Relaxed structures: GeBi2Sb2Te7

In GeBi2Sb2Te7, every Te atom was replaced by S or Se. Each began in the structure of GeBi2Sb2Te7, and the atoms and the lattice relaxed within its symmetry.

GeBi2Sb2S7 (P3m1), relaxed in rev-vdW-DF2 (VASP):
{"group": "P3m1", "cell": {"a": 3.948, "c": 21.581}, "sites": [["Bi", "1b", "1/3", "2/3", 0.5828], ["Bi", "1b", "1/3", "2/3", 0.8447], ["Ge", "1a", 0, 0, 0.004], ["S", "1a", 0, 0, 0.2238], ["S", "1a", 0, 0, 0.4946], ["S", "1a", 0, 0, 0.7752], ["S", "1b", "1/3", "2/3", 0.074], ["S", "1b", "1/3", "2/3", 0.3454], ["S", "1c", "2/3", "1/3", 0.6525], ["S", "1c", "2/3", "1/3", 0.9336], ["Sb", "1c", "2/3", "1/3", 0.158], ["Sb", "1c", "2/3", "1/3", 0.4115]]}

GeBi2Sb2Se7 (P3m1), relaxed in rev-vdW-DF2 (VASP):
{"group": "P3m1", "cell": {"a": 4.094, "c": 22.354}, "sites": [["Bi", "1b", "1/3", "2/3", 0.5829], ["Bi", "1b", "1/3", "2/3", 0.8442], ["Ge", "1a", 0, 0, 0.0039], ["Sb", "1c", "2/3", "1/3", 0.1586], ["Sb", "1c", "2/3", "1/3", 0.4113], ["Se", "1a", 0, 0, 0.2277], ["Se", "1a", 0, 0, 0.4946], ["Se", "1a", 0, 0, 0.7718], ["Se", "1b", "1/3", "2/3", 0.0744], ["Se", "1b", "1/3", "2/3", 0.342], ["Se", "1c", "2/3", "1/3", 0.6555], ["Se", "1c", "2/3", "1/3", 0.9331]]}
